Relaxed structures: CaPb3Zr4O12

One point defect at a time was put into CaPb3Zr4O12: Zr vacancy (site 2 of 4); Zr vacancy (site 3 of 4). The perfect cell has 40 atoms. Its lattice was held, and the atoms relaxed.

CaPb3Zr4O12 (P1), relaxed in HSE06:
40
Lattice="-5.8009 -5.8826 -0.0108 5.8324 -5.8792 -0.0087 -0.0201 5.7406 8.2321" pbc="T T T"
O -4.509 -4.227 1.314
O 1.307 -4.226 1.315
O 1.589 -7.077 1.416
O 1.573 -1.196 1.426
Zr 0.073 -8.546 1.77
Zr -2.876 -5.606 1.775
Zr 2.94 -5.605 1.777
Zr 0.057 -2.665 1.78
O -1.194 -6.757 1.891
O -1.659 -3.797 1.925
O 4.157 -3.795 1.926
O -1.21 -0.876 1.901
O 0.342 -8.312 3.803
O -3.143 -5.405 3.804
O 2.673 -5.403 3.805
O 0.326 -2.431 3.813
Pb -0.033 -5.886 3.973
Pb -2.782 -2.943 4.005
Pb 3.035 -2.942 4.006
Pb -0.049 -0.005 3.983
O -1.375 -4.105 5.581
O -1.495 -1.188 5.564
O 4.322 -1.186 5.565
O -1.391 1.776 5.591
Zr 0.057 -2.682 5.937
Zr -2.906 0.236 5.947
Zr 2.911 0.237 5.948
Zr 0.041 3.199 5.947
O 1.658 -3.914 6.062
O 1.643 1.967 6.072
O -4.576 -0.897 6.184
O 1.241 -0.895 6.185
O -0.329 -2.53 7.934
O -2.378 0.411 7.929
O 3.438 0.413 7.93
O -0.345 3.351 7.943
Pb -2.831 -2.991 8.105
Pb 2.986 -2.989 8.106
Ca 0.009 -6.001 8.172
Ca -0.007 -0.12 8.181

CaPb3Zr4O12 (P1), relaxed in PBEsol:
40
Lattice="-5.7804 -5.8444 -0.0199 5.8057 -5.835 -0.0199 -0.0185 5.7146 8.2259" pbc="T T T"
O -4.507 -4.226 1.287
O 1.286 -4.222 1.287
O 1.594 -7.052 1.374
O 1.581 -1.213 1.394
Zr 0.066 -8.491 1.766
Zr -2.865 -5.564 1.77
Zr 2.928 -5.559 1.77
Zr 0.053 -2.651 1.786
O -1.18 -6.716 1.885
O -1.661 -3.778 1.927
O 4.132 -3.774 1.927
O -1.192 -0.876 1.905
O 0.397 -8.264 3.786
O -3.193 -5.397 3.792
O 2.6 -5.392 3.792
O 0.384 -2.425 3.806
Pb -0.002 -5.774 3.967
Pb -2.809 -2.858 3.993
Pb 2.985 -2.853 3.993
Pb -0.015 0.065 3.987
O -1.318 -4.131 5.541
O -1.546 -1.235 5.525
O 4.247 -1.23 5.525
O -1.33 1.709 5.561
Zr 0.044 -2.646 5.921
Zr -2.891 0.248 5.944
Zr 2.902 0.253 5.944
Zr 0.031 3.193 5.941
O 1.705 -3.819 6.035
O 1.693 2.021 6.055
O -4.616 -0.828 6.181
O 1.177 -0.823 6.181
O -0.34 -2.5 7.914
O -2.349 0.39 7.915
O 3.444 0.394 7.915
O -0.353 3.34 7.934
Pb -2.833 -2.914 8.088
Pb 2.96 -2.909 8.088
Ca 0.002 -5.939 8.161
Ca -0.011 -0.099 8.181

CaPb3Zr4O12 (P1), relaxed in r2SCAN:
40
Lattice="-5.8119 -5.8816 -0.0169 5.8441 -5.8788 -0.0156 -0.021 5.7491 8.2493" pbc="T T T"
O -4.526 -4.239 1.301
O 1.302 -4.237 1.301
O 1.602 -7.089 1.394
O 1.586 -1.209 1.41
Zr 0.073 -8.548 1.769
Zr -2.879 -5.605 1.775
Zr 2.949 -5.604 1.776
Zr 0.056 -2.668 1.785
O -1.186 -6.752 1.895
O -1.67 -3.793 1.935
O 4.158 -3.792 1.935
O -1.202 -0.872 1.912
O 0.374 -8.312 3.801
O -3.183 -5.415 3.805
O 2.645 -5.413 3.806
O 0.358 -2.431 3.817
Pb -0.015 -5.851 3.975
Pb -2.804 -2.91 4.006
Pb 3.024 -2.909 4.007
Pb -0.031 0.029 3.992
O -1.359 -4.124 5.567
O -1.518 -1.208 5.555
O 4.31 -1.207 5.556
O -1.375 1.756 5.583
Zr 0.052 -2.677 5.943
Zr -2.909 0.24 5.96
Zr 2.919 0.242 5.961
Zr 0.036 3.203 5.959
O 1.68 -3.89 6.07
O 1.663 1.99 6.086
O -4.606 -0.872 6.202
O 1.222 -0.871 6.202
O -0.342 -2.522 7.942
O -2.367 0.41 7.941
O 3.461 0.411 7.941
O -0.359 3.358 7.959
Pb -2.844 -2.959 8.111
Pb 2.984 -2.958 8.112
Ca 0.01 -5.985 8.177
Ca -0.006 -0.104 8.194

A neutral Zr vacancy (site 2 of 4) in CaPb3Zr4O12 (P1), 40-atom cell, relaxed in HSE06:
39
Lattice="-5.8009 -5.8826 -0.0108 5.8324 -5.8792 -0.0087 -0.0201 5.7406 8.2321" pbc="T T T"
Pb -2.706 -8.89 0.017
Ca 0.039 -6.21 0.129
Pb -2.963 -3.118 0.065
O 2.059 -7.263 0.898
O -4.293 -4.376 1.143
O 1.869 -1.609 1.124
O 1.174 -4.42 1.36
Zr -2.875 -5.712 1.801
Zr 3.027 -5.686 1.771
O 3.979 -3.86 1.811
Zr 0.025 -2.742 1.764
O -0.986 -0.774 1.832
O -1.75 -3.783 2.029
O -1.167 -6.633 2.057
Pb 3.666 -2.685 3.715
O 0.329 -2.439 3.729
O 2.624 -5.635 3.77
O -3.344 -5.426 3.814
Pb 0.097 -5.892 3.881
Pb -2.919 -2.893 3.94
Pb -0.085 0.169 3.968
O 0.19 -8.254 4.13
O -1.386 -4.108 5.394
O -1.553 -1.188 5.448
O -1.374 1.759 5.544
Zr 0.005 -2.619 5.777
O 4.266 -1.097 5.814
Zr -2.838 0.284 5.939
Zr 2.88 0.261 5.919
Zr 0.02 3.36 6.142
O 1.137 -0.805 6.154
O -4.611 -0.762 6.367
O 1.665 -3.778 6.504
O 1.793 2.281 6.53
O -0.8 -2.6 7.688
O -2.242 0.389 7.935
O 3.439 0.615 7.888
Ca -0.032 -5.399 8.022
O -0.911 3.14 8.008

A neutral Zr vacancy (site 2 of 4) in CaPb3Zr4O12 (P1), 40-atom cell, relaxed in PBEsol:
39
Lattice="-5.7804 -5.8444 -0.0199 5.8057 -5.835 -0.0199 -0.0185 5.7146 8.2259" pbc="T T T"
Pb -2.673 -8.807 -0.003
Pb -2.957 -3.086 0.048
Ca 0.03 -6.158 0.122
O 2.011 -7.2 0.919
O -4.318 -4.36 1.116
O 1.813 -1.562 1.104
O 1.171 -4.395 1.35
Zr -2.891 -5.667 1.801
Zr 2.983 -5.624 1.775
O 3.985 -3.822 1.815
Zr 0.02 -2.714 1.766
O -0.994 -0.77 1.839
O -1.174 -6.605 2.043
O -1.75 -3.764 2.014
Pb 3.623 -2.634 3.713
O 0.374 -2.409 3.716
O 2.589 -5.562 3.775
O -3.357 -5.383 3.803
Pb 0.07 -5.81 3.875
Pb -2.952 -2.803 3.934
Pb -0.087 0.203 3.959
O 0.228 -8.208 4.08
O -1.366 -4.087 5.369
O -1.57 -1.198 5.418
O -1.344 1.75 5.552
Zr 0.02 -2.606 5.756
O 4.26 -1.088 5.764
Zr -2.836 0.289 5.936
Zr 2.864 0.282 5.905
Zr 0.036 3.32 6.119
O 1.119 -0.776 6.153
O 1.683 -3.742 6.43
O -4.591 -0.757 6.357
O 1.815 2.263 6.474
O -0.748 -2.546 7.675
O -2.22 0.385 7.929
O 3.437 0.6 7.881
Ca -0.047 -5.501 8.042
O -0.876 3.188 7.993

A neutral Zr vacancy (site 2 of 4) in CaPb3Zr4O12 (P1), 40-atom cell, relaxed in r2SCAN:
39
Lattice="-5.8119 -5.8816 -0.0169 5.8441 -5.8788 -0.0156 -0.021 5.7491 8.2493" pbc="T T T"
Pb -2.694 -8.872 0.001
Ca 0.038 -6.205 0.119
Pb -2.973 -3.11 0.055
O 2.042 -7.257 0.911
O -4.32 -4.379 1.139
O 1.85 -1.591 1.118
O 1.174 -4.426 1.36
Zr -2.892 -5.71 1.803
Zr 3.022 -5.676 1.774
O 3.996 -3.85 1.822
Zr 0.026 -2.738 1.765
O -0.991 -0.767 1.836
O -1.756 -3.782 2.032
O -1.173 -6.644 2.051
Pb 3.656 -2.667 3.722
O 0.356 -2.424 3.728
O 2.617 -5.624 3.779
O -3.364 -5.424 3.816
Pb 0.089 -5.871 3.873
Pb -2.943 -2.86 3.942
Pb -0.082 0.196 3.96
O 0.199 -8.248 4.11
O -1.386 -4.104 5.391
O -1.563 -1.196 5.449
O -1.369 1.764 5.556
Zr 0.015 -2.621 5.775
O 4.282 -1.091 5.816
Zr -2.846 0.285 5.95
Zr 2.881 0.27 5.93
Zr 0.026 3.354 6.147
O 1.136 -0.799 6.177
O -4.612 -0.767 6.383
O 1.67 -3.786 6.484
O 1.804 2.273 6.516
O -0.763 -2.595 7.707
O 3.451 0.617 7.905
Ca -0.036 -5.439 8.032
O -2.237 0.391 7.953
O -0.896 3.169 8.022

A neutral Zr vacancy (site 3 of 4) in CaPb3Zr4O12 (P1), 40-atom cell, relaxed in HSE06:
39
Lattice="-5.8009 -5.8826 -0.0108 5.8324 -5.8792 -0.0087 -0.0201 5.7406 8.2321" pbc="T T T"
Ca -0.019 -11.643 0.001
O 3.622 -5.157 0.04
O -4.462 -4.167 1.233
O 1.588 -7.034 1.345
O 1.287 -4.168 1.316
O 1.527 -1.114 1.355
Zr -2.895 -5.625 1.629
Zr 0.101 -8.48 1.784
O -1.153 -6.723 1.778
Zr 0.103 -2.573 1.841
Zr 2.977 -5.624 1.854
O -1.207 -0.892 1.986
O -1.677 -3.644 2.243
O 4.12 -3.6 2.379
O -3.142 -5.363 3.633
O -4.88 -2.621 3.736
O 0.944 -2.48 3.806
O 2.519 -5.228 3.888
Pb -0.374 -5.749 4
Pb -2.885 -3.325 4.235
Pb 2.995 -3.119 4.159
Pb 0.349 0.223 4.236
O 4.259 -1.655 4.953
O -1.99 -1.57 5.263
O -1.241 -4.082 5.353
O -1.332 1.636 5.539
Zr -2.959 0.124 5.92
Zr 0.074 -2.662 5.982
O 1.612 2.059 5.979
Zr 0.009 3.241 5.964
O 1.825 -3.752 6.067
O 0.583 -0.784 6.197
O -4.801 -0.748 6.195
Pb -2.889 -3.247 7.92
O -0.305 -2.803 7.941
O -2.333 0.439 7.85
O -0.358 3.305 7.939
Pb 2.929 -2.887 8.136
Ca 0.064 0.041 8.206

A neutral Zr vacancy (site 3 of 4) in CaPb3Zr4O12 (P1), 40-atom cell, relaxed in PBEsol:
39
Lattice="-5.7804 -5.8444 -0.0199 5.8057 -5.835 -0.0199 -0.0185 5.7146 8.2259" pbc="T T T"
Ca -0.02 -11.574 -0.032
O 3.626 -5.111 0.026
O -4.471 -4.164 1.21
O 1.582 -6.998 1.338
O 1.27 -4.166 1.307
O 1.531 -1.136 1.333
Zr -2.878 -5.592 1.626
Zr 0.095 -8.436 1.773
O -1.14 -6.681 1.774
Zr 2.96 -5.572 1.836
Zr 0.086 -2.573 1.83
O -1.192 -0.887 1.998
O -1.692 -3.654 2.213
O 4.082 -3.582 2.339
O -3.203 -5.367 3.619
O -4.906 -2.601 3.751
O 0.885 -2.439 3.793
Pb -0.259 -5.691 3.947
O 2.5 -5.197 3.874
Pb 2.973 -3.043 4.144
Pb 0.269 0.218 4.148
Pb -2.878 -3.333 4.242
O 4.263 -1.575 4.942
O -1.207 -4.091 5.339
O -1.939 -1.551 5.268
O -1.329 1.644 5.539
Zr -2.926 0.141 5.923
Zr 0.058 -2.611 5.961
O 1.628 2.068 6.023
Zr 0.011 3.234 5.958
O 1.815 -3.711 6.057
O -4.775 -0.722 6.185
O 0.574 -0.727 6.16
O -2.293 0.459 7.845
Pb -2.872 -3.156 7.925
O -0.317 -2.72 7.923
O -0.372 3.314 7.939
Pb 2.92 -2.841 8.11
Ca 0.07 0.028 8.181

A neutral Zr vacancy (site 3 of 4) in CaPb3Zr4O12 (P1), 40-atom cell, relaxed in r2SCAN:
39
Lattice="-5.8119 -5.8816 -0.0169 5.8441 -5.8788 -0.0156 -0.021 5.7491 8.2493" pbc="T T T"
Ca -0.017 -11.628 -0.025
O 3.63 -5.152 0.026
O -4.472 -4.17 1.225
O 1.589 -7.035 1.333
O 1.289 -4.173 1.32
O 1.53 -1.121 1.344
Zr -2.896 -5.626 1.63
Zr 0.102 -8.482 1.78
O -1.148 -6.723 1.775
Zr 2.98 -5.619 1.849
Zr 0.095 -2.576 1.838
O -1.208 -0.89 1.994
O -1.683 -3.667 2.238
O 4.122 -3.606 2.363
O -3.183 -5.388 3.638
O -4.911 -2.617 3.753
O 0.913 -2.465 3.812
O 2.52 -5.23 3.89
Pb -0.317 -5.735 3.983
Pb -2.891 -3.343 4.246
Pb 2.997 -3.089 4.158
Pb 0.318 0.217 4.208
O 4.281 -1.617 4.959
O -1.969 -1.568 5.282
O -1.232 -4.108 5.364
O -1.335 1.649 5.549
Zr -2.952 0.131 5.935
Zr 0.065 -2.649 5.985
O 1.623 2.062 6.017
Zr 0.011 3.248 5.975
O 1.828 -3.744 6.077
O 0.582 -0.762 6.2
O -4.806 -0.735 6.207
Pb -2.889 -3.212 7.935
O -0.317 -2.801 7.949
O -2.319 0.457 7.864
O -0.37 3.312 7.958
Pb 2.934 -2.864 8.129
Ca 0.069 0.064 8.21
